Relaxed structures from a DFT study of interstitial Co in BeO (P63mc)

They can include metastable forms and reference structures, such as a clean host or a free molecule. Learned potentials proposed many of the starting structures, and made any amorphous part.

A periodic cell (Be52CoO52, charge -1), relaxed in r2SCAN with forces of up to 0.29 eV/Å left:
105
Lattice="6.7271 6.991 0 -2.6908 9.3213 0 4.0363 2.3303 8.741" pbc="T T T"
Be 0.015 6.199 0.019
Be 2.689 6.205 0.007
Be 5.38 6.223 0.001
Be -1.319 8.523 0.024
Be 1.364 8.532 0.023
Be 4.026 8.553 0.024
Be 2.725 10.879 0.002
Be 1.355 13.213 -0.001
Be 4.049 13.21 0.01
Be 0.075 10.891 0.065
O 1.34 3.887 1.63
O 4.042 3.894 1.632
O 2.689 6.22 1.647
O 5.393 6.219 1.645
O 6.738 8.543 1.631
O 2.707 10.876 1.635
O 5.39 10.877 1.642
O 4.065 13.211 1.634
O 0.013 6.209 1.663
O -1.331 8.532 1.667
O 1.353 8.543 1.656
O 4.034 8.551 1.661
O 0.032 10.882 1.671
Be 2.685 3.116 2.169
Be 1.354 5.432 2.191
Be 4.045 5.452 2.171
Be 0.01 7.765 2.199
Be 2.694 7.772 2.197
Be 5.392 7.772 2.177
Be -1.338 10.099 2.18
Be 1.365 10.098 2.192
Be 4.044 10.106 2.193
Be 6.73 10.09 2.175
Be 2.714 12.442 2.154
Be 5.393 12.426 2.192
Be 4.045 14.756 2.19
O 2.757 12.47 3.73
O 2.621 3.116 3.758
O 1.352 5.443 3.836
O 4.039 5.484 3.783
O 0.004 7.769 3.842
O 2.688 7.785 3.834
O 5.382 7.767 3.824
O 8.056 7.762 3.811
O 1.34 10.078 3.803
O 4.044 10.102 3.821
O 6.71 10.091 3.821
O 5.407 12.426 3.835
O 4.045 14.762 3.837
Be 3.963 3.92 4.332
Be 1.323 3.884 4.372
Be 2.695 6.235 4.383
Be 5.379 6.205 4.356
Be 6.722 8.538 4.359
Be 1.345 8.567 4.375
Be 4.039 8.555 4.367
Be 0.007 10.903 4.365
Be 2.658 10.924 4.368
Be 5.375 10.871 4.368
Be 4.043 13.202 4.374
Be 6.742 13.212 4.371
Be 5.382 15.548 4.367
O 3.498 4.235 5.87
Co 1.617 11.985 5.923
O 5.385 6.185 6.014
O 2.638 6.358 6.024
O 4.071 8.502 6.022
O 6.677 8.524 6.019
O 9.244 8.512 5.989
O 1.315 8.585 6.028
O 5.391 10.868 6.031
O 7.912 10.883 6.025
O 4.252 13.243 6.041
O 6.777 13.23 6.019
O 5.374 15.539 6.021
O 2.86 10.675 6.055
Be 3.971 5.508 6.538
Be 5.376 7.727 6.548
Be 8.095 12.451 6.538
Be 2.672 7.834 6.557
Be 8.012 7.752 6.551
Be 4.116 10.017 6.585
Be 1.304 10.101 6.617
Be 6.679 10.074 6.563
Be 9.237 10.159 6.608
Be 5.511 12.423 6.563
Be 4.059 14.759 6.558
Be 6.728 14.776 6.55
Be 3.151 12.408 6.745
O 4.046 5.439 8.196
O 6.745 5.434 8.216
O 5.387 7.75 8.207
O 2.7 7.784 8.215
O 8.065 7.765 8.212
O 4.076 10.069 8.241
O 6.724 10.084 8.222
O 9.379 10.108 8.245
O 5.435 12.417 8.221
O 8.093 12.431 8.204
O 6.738 14.762 8.206
O 8.07 17.085 8.249
O 2.82 12.419 8.319
Be 4.064 3.867 8.686
Be 5.385 6.202 8.734
Be 9.431 13.208 8.735

A periodic cell (Be52CoO52, charge -3), relaxed in r2SCAN with forces of up to 0.29 eV/Å left:
105
Lattice="6.7271 6.991 0 -2.6908 9.3213 0 4.0363 2.3303 8.741" pbc="T T T"
Be -0.03 1.568 0.02
Be 0.011 6.2 0.029
Be 2.697 6.247 0.022
Be 5.37 6.223 0.023
Be -1.338 8.583 0.046
Be 1.345 8.573 0.002
Be 2.708 10.894 0.004
Be 4.055 13.233 0.025
Be 1.36 13.208 0.074
O 1.978 4.219 1.44
Co 0.141 4.117 1.551
O 0.051 6.428 1.631
O 6.588 8.309 1.611
O 0.07 10.847 1.575
O 2.655 10.898 1.648
O 5.048 11.014 1.577
O 1.595 13.276 1.61
O 5.367 6.209 1.661
O 2.761 6.375 1.662
O -1.331 8.604 1.678
O 1.368 8.616 1.657
O 4.018 8.588 1.654
O 4.115 13.287 1.659
Be 1.347 0.97 2.246
Be 4.038 5.396 2.151
Be 1.423 5.532 2.207
Be 5.302 7.715 2.187
Be 2.695 7.843 2.187
Be 0.005 7.879 2.187
Be 3.981 10.125 2.187
Be 1.343 10.162 2.168
Be 2.754 12.467 2.166
Be 5.441 12.472 2.204
Be 4.059 14.809 2.179
Be 2.162 2.911 2.306
Be 6.99 9.566 2.538
O 4.035 5.431 3.837
O 1.331 10.11 3.844
O 2.726 12.428 3.843
O 2.752 3.091 3.909
O 1.375 5.468 3.867
O 5.346 7.732 3.863
O 0.01 7.781 3.855
O 2.682 7.795 3.851
O 3.987 10.102 3.851
O 5.386 12.442 3.878
O 4.037 14.757 3.854
O 8.067 7.694 3.961
O 6.564 9.971 4.074
Be 1.286 3.803 4.191
Be 4.045 3.872 4.339
Be 2.701 6.217 4.369
Be 5.368 6.193 4.366
Be 1.337 8.566 4.375
Be 4.027 8.558 4.375
Be -0.021 10.879 4.397
Be 2.667 10.89 4.372
Be 5.331 10.871 4.391
Be 4.044 13.205 4.37
Be 6.749 13.2 4.361
Be 5.391 15.504 4.406
Be 6.709 8.458 4.482
O 4.046 3.875 6.001
O 2.697 6.235 6.004
O 5.385 6.214 6.01
O 1.343 8.564 6.016
O 4.035 8.567 6.01
O 2.675 10.885 6.028
O 8.063 10.876 6.019
O 4.031 13.204 6.015
O 6.734 13.214 6.016
O 5.395 15.513 6.048
O 6.734 8.508 6.085
O 9.416 8.536 6.054
O 5.344 10.899 6.058
Be 2.673 3.12 6.538
Be 4.032 5.421 6.532
Be 2.69 7.788 6.546
Be 6.726 10.111 6.541
Be 8.079 12.416 6.536
Be 5.374 7.779 6.558
Be 8.077 7.751 6.595
Be 1.341 10.113 6.58
Be 4.024 10.118 6.582
Be 2.68 12.441 6.57
Be 5.386 12.441 6.558
Be 4.046 14.75 6.554
Be 6.741 14.755 6.575
O 4.02 5.378 8.104
O 6.77 5.423 8.142
O 2.678 7.833 8.148
O 5.401 7.851 8.136
O 8.071 7.778 8.217
O 4.03 10.143 8.202
O 6.724 10.133 8.199
O 9.385 10.091 8.186
O 2.692 12.442 8.2
O 5.4 12.445 8.182
O 8.063 12.433 8.169
O 6.764 14.766 8.195
O 8.073 17.122 8.219
Be 5.473 6.289 8.71
Be 8.073 10.906 8.732
Be 4.052 13.229 8.729
Be 9.444 13.264 8.736

A periodic cell (Be52CoO52, charge +2, net moment 3 μB), relaxed in r2SCAN with forces of up to 0.23 eV/Å left:
105
Lattice="6.7271 6.991 0 -2.6908 9.3213 0 4.0363 2.3303 8.741" pbc="T T T"
Be -0.001 1.542 0.003
Be 1.339 3.856 0.019
Be -0.007 6.222 0.01
Be 5.379 6.19 0.009
Be -1.377 8.545 0.018
Be 1.335 13.192 0.011
Be 4.027 13.208 0.015
Be 2.67 7.644 1.343
Be 4.125 10.159 1.357
O 4.073 8.509 1.502
O 2.684 6.144 1.59
O 1.332 8.565 1.601
O -0.085 10.913 1.632
O 2.662 10.858 1.604
O 5.428 10.904 1.588
O 1.321 3.888 1.668
O 4.028 3.862 1.663
O -0.005 6.224 1.662
O 5.363 6.206 1.659
O -1.353 8.542 1.669
O 6.694 8.541 1.656
O 4.029 13.19 1.664
Be 1.161 10.195 2.112
Be 2.653 3.141 2.201
Be 1.324 5.433 2.203
Be 4.034 5.418 2.2
Be -0.033 7.747 2.213
Be 5.398 7.737 2.202
Be -1.402 10.092 2.198
Be 6.721 10.088 2.203
Be 2.691 12.449 2.209
Be 5.375 12.434 2.203
Be 4.023 14.75 2.194
Co 2.837 9.219 2.885
O 2.672 3.104 3.849
O 4.017 5.435 3.839
O 5.362 7.762 3.849
O 8.051 7.767 3.841
O 1.318 10.1 3.836
O 2.678 12.419 3.844
O 5.374 12.416 3.85
O 4.021 14.748 3.836
O 1.339 5.433 3.853
O -0.016 7.763 3.854
O 6.713 10.095 3.852
O 2.684 7.764 4.069
O 4.027 10.086 4.063
Be 1.329 3.883 4.378
Be 4.021 3.888 4.373
Be 2.684 6.193 4.4
Be 5.371 6.193 4.376
Be 6.715 8.54 4.38
Be -0.046 10.885 4.386
Be 5.384 10.874 4.396
Be 4.026 13.205 4.378
Be 6.717 13.193 4.379
Be 5.35 15.532 4.374
Be 1.266 8.483 4.501
Be 2.695 10.953 4.498
Be 4.12 8.484 4.572
O 4.027 3.879 6.013
O 5.373 6.206 6.02
O 6.717 8.535 6.045
O 9.405 8.534 6.014
O 4.021 13.199 6.026
O 6.719 13.203 6.045
O 5.364 15.527 6.017
O 2.675 6.193 6.072
O 4.051 8.528 6.136
O 1.307 8.55 6.09
O 2.657 10.885 6.086
O 5.385 10.873 6.073
O 8.053 10.868 6.07
Be 2.707 3.086 6.527
Be 4.04 5.421 6.546
Be 8.074 7.748 6.543
Be 6.705 10.075 6.527
Be 5.357 12.434 6.534
Be 8.062 12.434 6.526
Be 5.381 7.732 6.59
Be 2.674 7.767 6.577
Be 1.319 10.101 6.601
Be 4.016 10.099 6.58
Be 2.671 12.44 6.578
Be 4.023 14.755 6.55
Be 6.693 14.765 6.573
O 4.048 5.417 8.194
O 6.717 5.442 8.208
O 5.36 7.727 8.218
O 8.078 7.74 8.193
O 2.686 7.787 8.216
O 4.009 10.104 8.225
O 9.439 10.068 8.169
O 2.673 12.428 8.219
O 5.342 12.447 8.193
O 6.71 14.76 8.216
O 8.055 17.082 8.237
O 6.702 10.066 8.301
O 8.071 12.438 8.296
Be 8.138 10.823 8.561
Be 6.717 8.383 8.672
Be 5.28 10.924 8.651
Be 3.977 13.232 8.717
Be 6.635 13.25 8.654
Be 9.536 13.274 8.665

A periodic cell (Be52CoO52, charge +1, net moment 2 μB), relaxed in r2SCAN:
105
Lattice="6.7271 6.991 0 -2.6908 9.3213 0 4.0363 2.3303 8.741" pbc="T T T"
Be -0.031 6.229 0.011
Be 5.414 6.232 0.018
Be 2.689 6.266 0.037
Be -1.345 8.549 0.004
Be 0.002 10.838 0.043
Be 4.034 13.206 0.003
Be 1.3 3.82 0.125
Be 1.385 13.134 0.12
O -0.004 6.219 1.647
O 1.353 8.54 1.64
O 4.035 8.548 1.642
O 6.731 8.556 1.647
O 2.687 10.874 1.644
O 5.377 10.874 1.643
O 1.311 3.899 1.722
O 4.067 3.895 1.713
O 2.687 6.217 1.652
O 5.395 6.222 1.675
O -1.354 8.539 1.67
O 0.005 10.834 1.704
O 4.038 13.21 1.668
Be 2.689 3.098 2.18
Be 1.335 5.448 2.204
Be 4.029 5.443 2.184
Be 0.015 7.764 2.163
Be 2.691 7.773 2.179
Be 5.383 7.792 2.16
Be -1.345 10.105 2.179
Be 1.352 10.084 2.192
Be 4.032 10.104 2.171
Be 6.709 10.102 2.208
Be 2.695 12.414 2.195
Be 5.394 12.42 2.166
Be 4.039 14.754 2.17
O 2.694 3.116 3.836
O 1.342 5.446 3.846
O 4.009 5.443 3.813
O 0.027 7.76 3.802
O 2.692 7.771 3.828
O 5.372 7.799 3.811
O 8.078 7.788 3.826
O 1.354 10.088 3.841
O 4.033 10.112 3.825
O 6.722 10.098 3.848
O 2.679 12.407 3.826
O 5.399 12.409 3.811
O 4.035 14.748 3.936
Be 5.283 6.271 4.273
Be 4.009 8.575 4.332
Be 6.728 8.557 4.34
Be 0.029 10.9 4.334
Be 4.04 13.07 4.293
Be 5.481 15.581 4.275
Be 1.348 3.889 4.367
Be 4.029 3.89 4.359
Be 2.672 6.222 4.372
Be 1.357 8.543 4.368
Be 2.684 10.863 4.373
Be 5.387 10.863 4.371
Be 6.733 13.202 4.364
Be 4.035 14.665 5.724
O 5.281 6.228 5.897
O 4.039 13.145 5.947
O 5.483 15.536 5.9
O 4.046 3.904 6.015
O 2.674 6.225 6.024
O 1.344 8.551 6.023
O 3.976 8.596 5.991
O 6.729 8.56 6.002
O 9.482 8.593 5.996
O 2.691 10.891 6.023
O 5.383 10.875 6.022
O 8.078 10.879 6.022
O 6.722 13.204 6.015
Be 5.243 7.893 6.484
Be 8.214 7.889 6.485
Be 2.713 3.147 6.556
Be 4.01 5.438 6.553
Be 2.659 7.773 6.559
Be 1.378 10.102 6.562
Be 4.021 10.14 6.561
Be 6.731 10.129 6.559
Be 2.685 12.438 6.563
Be 5.388 12.429 6.561
Be 8.066 12.432 6.553
Be 6.749 14.742 6.557
Co 6.729 6.721 7.182
O 4.036 5.442 8.207
O 2.68 7.772 8.206
O 5.341 7.796 8.224
O 8.116 7.797 8.233
O 4.03 10.106 8.207
O 6.731 10.105 8.201
O 9.427 10.105 8.206
O 2.692 12.424 8.209
O 5.38 12.422 8.201
O 8.072 12.429 8.2
O 6.726 14.755 8.212
O 8.079 17.091 8.214
O 6.723 5.379 8.533
Be 4.043 3.888 8.738
Be 5.381 10.88 8.737
Be 8.078 10.885 8.736
Be 6.724 13.193 8.738
Be 9.409 13.207 8.738

A periodic cell (Be52CoO52, charge +3), relaxed in HSE06:
105
Lattice="6.7271 6.991 0 -2.6908 9.3213 0 4.0363 2.3303 8.741" pbc="T T T"
Be 1.343 3.902 0.041
Be 0.003 6.207 0.035
Be 2.672 6.226 0.034
Be 1.36 8.544 0.033
Be 4.027 8.557 0.017
Be -0.003 10.883 0.013
Be 2.684 10.862 0.024
Be 5.369 10.877 0.038
Be 1.334 13.195 0.04
Be 4.036 13.135 0.05
Be -0.005 1.65 0.216
Be 5.295 6.199 0.155
Be -1.258 8.524 0.152
O 1.342 3.889 1.704
O 4.029 3.872 1.739
O -0.002 6.217 1.669
O 2.692 6.22 1.673
O 5.376 6.203 1.731
O -1.342 8.532 1.728
O 1.346 8.539 1.675
O 4.043 8.543 1.673
O -0.013 10.876 1.696
O 2.688 10.879 1.692
O 5.372 10.881 1.676
O 4.029 13.214 1.681
O 6.722 8.57 1.785
Be 2.706 12.421 2.15
Be 2.659 3.1 2.151
Be 1.344 5.463 2.194
Be 4.017 5.463 2.216
Be 0.01 7.752 2.228
Be 2.699 7.769 2.203
Be -1.357 10.095 2.241
Be 1.34 10.077 2.169
Be 4.045 10.087 2.195
Be 6.702 10.123 2.241
Be 5.401 12.424 2.195
Be 4.036 14.77 2.236
Be 5.368 7.778 2.258
O 1.342 5.472 3.842
O 1.34 10.065 3.844
O 5.407 12.427 3.84
O 4.034 5.456 3.862
O -0.009 7.764 3.869
O 2.7 7.76 3.857
O 5.375 7.771 3.897
O 8.076 7.773 3.892
O 4.022 10.09 3.865
O 6.683 10.109 3.868
O 4.046 14.79 3.865
O 2.667 3.109 3.992
O 2.713 12.43 3.984
Be 4.035 3.946 4.184
Be 1.189 3.98 4.325
Be 0.007 10.791 4.294
Be 2.679 10.783 4.279
Be 4.19 13.294 4.327
Be 2.686 6.228 4.401
Be 5.387 6.237 4.417
Be 1.348 8.476 4.352
Be 4.033 8.533 4.411
Be 6.71 8.552 4.413
Be 5.353 10.878 4.403
Be 6.733 13.218 4.401
Be 5.392 15.548 4.416
Be 2.568 3.181 5.715
Be 2.809 12.497 5.711
O 4.039 3.882 6.019
O 1.344 8.44 6.013
O 8 10.916 5.976
O 4.099 13.251 5.981
O 2.706 6.187 6.055
O 5.378 6.211 6.065
O 4.02 8.556 6.065
O 6.735 8.554 6.062
O 9.473 8.574 6.064
O 2.628 10.899 6.054
O 5.346 10.879 6.053
O 6.719 13.195 6.053
O 5.395 15.562 6.071
Be 1.343 9.86 6.48
Be 4.043 5.482 6.635
Be 2.715 7.722 6.59
Be 5.378 7.776 6.595
Be 8.025 7.765 6.635
Be 4.069 10.084 6.628
Be 6.703 10.101 6.587
Be 5.39 12.42 6.591
Be 8.066 12.443 6.589
Be 6.697 14.715 6.592
Be 4.038 14.785 6.596
Co 1.345 11.768 7.206
O 6.72 5.433 8.246
O 2.679 7.774 8.234
O 5.378 7.771 8.238
O 6.741 10.105 8.223
O 5.361 12.432 8.236
O 8.07 12.424 8.229
O 6.724 14.764 8.249
O 8.07 17.157 8.188
O 4.034 5.442 8.266
O 8.07 7.766 8.266
O 4.035 10.102 8.25
O 9.502 10.073 8.381
O 2.605 12.404 8.386

A periodic cell (Be52CoO52, charge +2, net moment 3 μB), relaxed in HSE06:
105
Lattice="6.7271 6.991 0 -2.6908 9.3213 0 4.0363 2.3303 8.741" pbc="T T T"
Be 1.295 3.915 0.013
Be 5.382 6.243 0.006
Be -1.378 8.525 0.007
Be 1.329 8.494 0.003
Be 4.07 13.233 0.014
Be -0.157 10.791 0.132
Be 2.823 10.79 0.111
Be 1.335 13.376 0.129
O 1.337 3.889 1.635
O -0.015 6.218 1.626
O 2.668 6.226 1.629
O 1.329 8.56 1.622
O 4.019 8.552 1.63
O 6.714 8.554 1.631
O 5.371 10.875 1.634
O 4.013 13.208 1.643
O 4.026 3.907 1.68
O 5.368 6.223 1.655
O -1.373 8.541 1.656
O -0.026 10.865 1.684
O 2.685 10.873 1.664
Be 2.665 3.121 2.209
Be 1.329 5.447 2.173
Be 4.006 5.473 2.194
Be -0.012 7.765 2.159
Be 2.682 7.774 2.17
Be 5.365 7.79 2.163
Be -1.388 10.096 2.2
Be 1.329 10.09 2.203
Be 4.043 10.088 2.197
Be 6.717 10.099 2.175
Be 2.677 12.434 2.199
Be 5.378 12.422 2.16
Be 4.01 14.766 2.192
O 2.674 3.119 3.833
O 1.316 5.441 3.82
O 3.983 5.446 3.807
O 0.007 7.766 3.802
O 2.681 7.774 3.811
O 5.36 7.807 3.795
O 8.058 7.785 3.818
O 1.329 10.103 3.825
O 4.017 10.107 3.822
O 6.721 10.095 3.815
O 2.659 12.425 3.816
O 5.376 12.415 3.801
O 4.009 14.768 3.904
Be 5.263 6.285 4.299
Be 1.36 8.557 4.328
Be 5.376 10.845 4.325
Be 4.017 13.137 4.302
Be 6.708 13.205 4.309
Be 5.43 15.576 4.3
Be 1.326 3.889 4.357
Be 4.012 3.9 4.357
Be 2.645 6.225 4.353
Be 6.711 8.549 4.35
Be 4.012 8.564 4.354
Be -0.01 10.895 4.361
Be 2.669 10.873 4.361
O 5.079 6.386 5.916
O 4.033 12.975 5.947
O 5.583 15.644 5.947
O 4.035 3.916 6.012
O 2.593 6.228 6.009
O 6.723 8.519 6.01
O 1.395 8.568 5.988
O 3.994 8.597 6.008
O 9.43 8.593 6.013
O 5.391 10.8 5.987
O 2.656 10.863 6.013
O 8.051 10.881 6.011
O 6.667 13.221 6.018
Co 3.933 14.817 6.25
Be 5.382 12.286 6.4
Be 6.844 14.807 6.4
Be 2.685 3.135 6.539
Be 3.923 5.469 6.535
Be 2.694 7.778 6.537
Be 5.311 7.845 6.537
Be 8.111 7.833 6.54
Be 1.334 10.113 6.538
Be 3.998 10.103 6.538
Be 6.734 10.068 6.535
Be 2.639 12.376 6.542
Be 8.04 12.418 6.542
Be 5.372 13.981 7.766
O 4.04 5.446 8.187
O 2.668 7.77 8.197
O 5.373 7.767 8.189
O 8.063 7.801 8.203
O 4.02 10.115 8.198
O 6.706 10.113 8.189
O 9.406 10.105 8.194
O 2.652 12.414 8.206
O 8.083 12.416 8.2
O 5.37 12.5 8.179
O 6.657 14.719 8.183
O 8.045 17.076 8.2
O 6.802 5.391 8.297
Be 3.999 3.893 8.735
Be 4.021 8.549 8.731
Be 6.699 8.57 8.734
Be 8.07 10.857 8.735
Be 9.429 13.208 8.738

A periodic cell (Be52CoO52, charge +1, net moment 2 μB), relaxed in HSE06:
105
Lattice="6.7271 6.991 0 -2.6908 9.3213 0 4.0363 2.3303 8.741" pbc="T T T"
Be 1.352 3.874 0.004
Be 2.66 6.208 0
Be 1.378 8.541 -0.001
Be 0.026 10.876 0.002
Be 2.696 10.873 0.003
Be 5.373 10.875 0.002
Be 1.324 13.167 0.003
Be 4.03 13.175 0.007
Co 6.727 7.254 0.629
O 1.347 3.885 1.65
O 0.004 6.208 1.642
O 2.686 6.212 1.648
O 1.355 8.541 1.644
O 5.383 10.881 1.642
O 4.026 3.875 1.655
O 5.337 6.186 1.674
O -1.304 8.517 1.669
O 4.04 8.55 1.65
O -0.001 10.873 1.659
O 2.692 10.876 1.654
O 4.03 13.196 1.653
O 6.728 8.599 1.98
Be 2.683 3.107 2.19
Be 1.343 5.435 2.181
Be 4.002 5.421 2.202
Be 0.033 7.749 2.199
Be 2.693 7.768 2.182
Be 1.353 10.091 2.183
Be 4.043 10.106 2.183
Be 6.725 10.134 2.229
Be 2.682 12.421 2.187
Be 5.388 12.423 2.181
Be 4.037 14.713 2.216
Be 5.34 7.837 2.305
Be -1.306 10.158 2.308
O 1.346 5.443 3.826
O 0.008 7.759 3.839
O 2.689 7.77 3.829
O 1.351 10.092 3.83
O 4.043 10.095 3.833
O 5.382 12.433 3.826
O 4.038 14.759 3.832
O 2.693 3.105 3.859
O 4.028 5.423 3.858
O 5.348 7.758 3.9
O 8.103 7.752 3.905
O 6.724 10.14 3.884
O 2.683 12.43 3.852
Be 2.698 10.857 4.344
Be 1.331 3.904 4.367
Be 4.032 3.881 4.354
Be 2.674 6.225 4.352
Be 5.384 6.211 4.371
Be 1.345 8.537 4.363
Be 4.018 8.545 4.389
Be 6.724 8.562 4.364
Be 0.017 10.861 4.379
Be 5.381 10.888 4.377
Be 4.052 13.206 4.351
Be 6.729 13.202 4.366
Be 5.394 15.518 4.383
O 2.674 6.237 5.997
O 5.401 6.221 6.006
O 1.339 8.543 6.016
O 4.029 8.537 6.027
O 9.414 8.523 6.016
O 6.724 8.552 6.023
O 2.701 10.846 5.995
O 5.376 10.88 6.024
O 8.053 10.891 6.002
O 4.065 13.205 5.987
O 6.731 13.205 6.018
O 5.379 15.515 6.023
O 4.038 3.89 6.126
Be 4.033 5.568 6.476
Be 8.043 7.739 6.519
Be 5.389 7.775 6.55
Be 1.347 10.082 6.524
Be 4.061 10.075 6.526
Be 6.716 10.101 6.549
Be 9.322 10.053 6.468
Be 2.79 12.375 6.458
Be 2.677 7.781 6.556
Be 5.401 12.427 6.554
Be 8.066 12.438 6.551
Be 4.043 14.747 6.55
Be 6.726 14.751 6.555
Be 4.039 3.97 7.899
O 4.033 5.494 8.128
O 9.325 10.097 8.089
O 2.789 12.418 8.083
O 6.72 5.416 8.203
O 5.381 7.749 8.202
O 8.012 7.717 8.179
O 2.684 7.768 8.207
O 4.096 10.051 8.179
O 6.73 10.091 8.205
O 5.397 12.424 8.209
O 8.073 12.433 8.202
O 6.721 14.755 8.21
O 8.072 17.072 8.187
Be 9.281 8.428 8.67
Be 4.05 8.504 8.74
Be 2.825 10.755 8.673
Be 8.052 10.891 8.738

A periodic cell (Be52CoO52, net moment 1 μB), relaxed in HSE06:
105
Lattice="6.7271 6.991 0 -2.6908 9.3213 0 4.0363 2.3303 8.741" pbc="T T T"
Be 4.032 13.211 0.005
Co 4.032 15.83 1.355
O 4.92 6.411 1.501
O -0.892 8.736 1.514
O 1.339 3.898 1.643
O 4.037 3.918 1.644
O -0.029 6.22 1.642
O 2.573 6.218 1.641
O 1.444 8.555 1.643
O 4.006 8.643 1.643
O 6.743 8.586 1.641
O 2.686 10.889 1.648
O 5.397 10.868 1.646
O 0.067 10.972 1.647
O 4.03 13.076 1.691
Be 2.7 3.154 2.182
Be 1.298 5.441 2.182
Be 3.914 5.459 2.17
Be 0.115 7.775 2.173
Be 2.712 7.776 2.174
Be 5.258 7.827 2.203
Be 1.37 10.103 2.173
Be 4.029 10.139 2.187
Be 6.737 10.106 2.181
Be -1.2 10.159 2.203
Be 2.646 12.393 2.196
Be 5.407 12.379 2.195
Be 4.035 14.392 2.49
O 2.69 3.118 3.834
O 1.334 5.438 3.836
O 4.026 5.439 3.826
O 0.011 7.759 3.829
O 2.698 7.765 3.832
O 5.369 7.764 3.831
O 8.093 7.764 3.835
O 1.347 10.095 3.832
O 4.037 10.106 3.841
O 6.73 10.094 3.826
O 5.388 12.412 3.849
O 2.681 12.415 3.851
O 4.036 14.665 3.985
Be 6.728 8.539 4.344
Be 1.341 3.889 4.362
Be 4.03 3.891 4.366
Be 2.682 6.218 4.366
Be 5.363 6.211 4.378
Be 1.352 8.543 4.366
Be 4.028 8.546 4.371
Be 0.012 10.883 4.373
Be 2.684 10.862 4.377
Be 5.393 10.862 4.372
Be 6.729 13.203 4.378
Be 5.404 15.528 4.375
Be 4.04 13.123 4.462
O 4.04 3.897 6.002
O 2.688 6.22 6.014
O 5.376 6.217 6.019
O 1.344 8.546 6.013
O 4.032 8.54 6.006
O 6.718 8.545 5.99
O 9.418 8.553 6.014
O 2.691 10.872 6.022
O 5.394 10.873 6.01
O 8.066 10.886 6
O 6.725 13.211 6.024
O 5.388 15.532 6.012
O 4.048 13.178 6.057
Be 2.687 3.131 6.519
Be 4.032 5.447 6.548
Be 5.377 7.769 6.543
Be 8.054 7.764 6.516
Be 4.055 10.088 6.525
Be 6.735 10.095 6.541
Be 2.686 12.435 6.544
Be 8.071 12.437 6.548
Be 4.038 14.758 6.549
Be 2.685 7.772 6.551
Be 1.342 10.096 6.558
Be 5.396 12.417 6.572
Be 6.729 14.764 6.558
O 8.011 7.754 8.138
O 4.095 10.078 8.147
O 9.399 10.155 8.141
O 4.034 5.452 8.193
O 6.728 5.453 8.194
O 2.684 7.773 8.203
O 5.363 7.766 8.187
O 6.745 10.099 8.19
O 5.394 12.43 8.212
O 2.713 12.477 8.158
O 8.069 12.454 8.194
O 6.722 14.769 8.209
O 8.069 17.069 8.197
Be 9.259 8.607 8.647
Be 4.039 3.905 8.707
Be 5.378 6.223 8.73
Be 4.03 8.544 8.726
Be 6.69 8.548 8.732
Be 2.846 10.93 8.659
Be 5.418 10.876 8.739
Be 8.066 10.909 8.731
Be 4.056 13.235 8.735
Be 6.729 13.219 8.739
Be 9.418 13.213 8.733
Be 5.375 15.55 8.726

A periodic cell (Be52CoO52, charge -1), relaxed in HSE06:
105
Lattice="6.7271 6.991 0 -2.6908 9.3213 0 4.0363 2.3303 8.741" pbc="T T T"
Be 1.353 8.54 0.001
Be 4.03 13.222 0.007
O 4.927 6.447 1.525
O -0.885 8.781 1.531
O 1.349 3.926 1.639
O 4.045 3.922 1.642
O -0.034 6.222 1.642
O 2.584 6.225 1.638
O 1.442 8.545 1.642
O 4.017 8.649 1.644
O 6.752 8.671 1.604
O 2.664 10.86 1.642
O 5.405 10.862 1.639
O 0.056 10.99 1.647
Co 4.04 15.825 1.591
O 4.025 12.954 1.682
Be 2.701 3.166 2.173
Be 1.306 5.46 2.175
Be 3.942 5.476 2.164
Be 0.088 7.79 2.164
Be 2.727 7.781 2.164
Be 5.319 7.847 2.213
Be 1.341 10.093 2.162
Be 4.028 10.136 2.178
Be 6.746 10.132 2.17
Be -1.263 10.183 2.21
Be 2.632 12.359 2.186
Be 5.414 12.356 2.189
Be 4.028 14.267 2.457
O 2.69 3.131 3.829
O 1.335 5.447 3.833
O 4.027 5.444 3.825
O 0.004 7.757 3.823
O 2.702 7.769 3.826
O 1.34 10.092 3.824
O 4.036 10.109 3.836
O 6.734 10.106 3.83
O 2.673 12.407 3.846
O 5.369 7.792 3.862
O 8.091 7.79 3.858
O 5.39 12.403 3.852
O 4.032 14.624 3.992
Be 5.383 6.21 4.349
Be 1.345 8.535 4.348
Be 5.381 15.526 4.344
Be 1.343 3.896 4.362
Be 4.032 3.897 4.363
Be 2.687 6.223 4.361
Be 6.731 8.549 4.359
Be 4.029 8.552 4.376
Be 0.007 10.891 4.367
Be 2.681 10.859 4.366
Be 5.392 10.858 4.376
Be 6.724 13.206 4.375
Be 4.036 13.11 4.471
O 4.041 3.899 5.995
O 2.687 6.22 6.008
O 5.381 6.222 6.011
O 1.341 8.527 5.981
O 4.026 8.545 6.013
O 6.724 8.553 6.006
O 9.419 8.561 5.995
O 2.692 10.872 5.997
O 5.39 10.868 6.017
O 8.066 10.889 6
O 6.721 13.206 6.022
O 5.388 15.536 6.006
O 4.047 13.169 6.064
Be 2.691 3.127 6.529
Be 4.04 5.449 6.543
Be 5.379 7.774 6.544
Be 8.072 7.771 6.533
Be 1.341 10.084 6.514
Be 4.037 10.095 6.548
Be 8.072 12.436 6.549
Be 4.039 14.761 6.544
Be 2.682 7.772 6.55
Be 6.735 10.097 6.553
Be 2.682 12.427 6.552
Be 5.39 12.412 6.578
Be 6.726 14.764 6.55
O 9.407 10.155 8.136
O 8.068 17.033 8.094
O 4.039 5.465 8.174
O 6.73 5.457 8.19
O 2.686 7.769 8.195
O 5.371 7.777 8.186
O 8.048 7.763 8.153
O 4.06 10.087 8.162
O 6.741 10.104 8.194
O 5.386 12.427 8.212
O 8.07 12.45 8.191
O 2.704 12.477 8.15
O 6.718 14.758 8.199
Be 4.041 3.888 8.719
Be 5.38 6.23 8.722
Be 6.721 8.55 8.729
Be 4.023 8.558 8.722
Be 9.403 8.59 8.711
Be 2.705 10.916 8.721
Be 8.081 10.894 8.736
Be 4.037 13.227 8.738
Be 6.723 13.211 8.736
Be 9.425 13.211 8.725
Be 5.384 15.561 8.721
